Relaxed structures: InGaN2

In strained InGaN2, one In atom in 8 was replaced by Sn or Pb. All runs used one cell of 32 atoms, in which the atoms and the lattice normal to the strained plane relaxed.

InGaN2 (P-4m2), under -0.5% of biaxial strain in the (001) plane (on the ordered crystal's own axes), relaxed in PBEsol:
{"group": "P-4m2", "cell": {"a": 3.32, "c": 4.81}, "sites": [["Ga", "1a", 0, 0, 0], ["In", "1c", 0.5, 0.5, 0.5], ["N", "2g", 0, 0.5, 0.2203]]}

Sn substituting for In in InGaN2 (P-4m2), under -0.5% of biaxial strain in the (001) plane (on the ordered crystal's own axes), 1 in 8, relaxed in PBEsol:
{"group": "I-42m", "cell": {"a": 9.391, "c": 9.653}, "sites": [["Ga", "16j", 0.002, 0.251, 0.25], ["In", "2b", 0, 0, 0.5], ["In", "4c", 0, 0.5, 0], ["In", "8i", 0.2484, 0.2484, 0.5011], ["N", "8i", 0.1223, 0.1223, 0.8646], ["N", "8i", 0.125, 0.125, 0.3595], ["N", "16j", 0.1242, 0.3738, 0.6405], ["Sn", "2a", 0, 0, 0]]}

Pb substituting for In in InGaN2 (P-4m2), under -0.5% of biaxial strain in the (001) plane (on the ordered crystal's own axes), 1 in 8, relaxed in PBEsol:
{"group": "I-42m", "cell": {"a": 9.391, "c": 9.719}, "sites": [["Ga", "16j", 0.0013, 0.252, 0.2517], ["In", "2b", 0, 0, 0.5], ["In", "4c", 0, 0.5, 0], ["In", "8i", 0.2483, 0.2483, 0.5011], ["N", "8i", 0.1247, 0.1247, 0.36], ["N", "8i", 0.1288, 0.1288, 0.8566], ["N", "16j", 0.1246, 0.3751, 0.1394], ["Pb", "2a", 0, 0, 0]]}
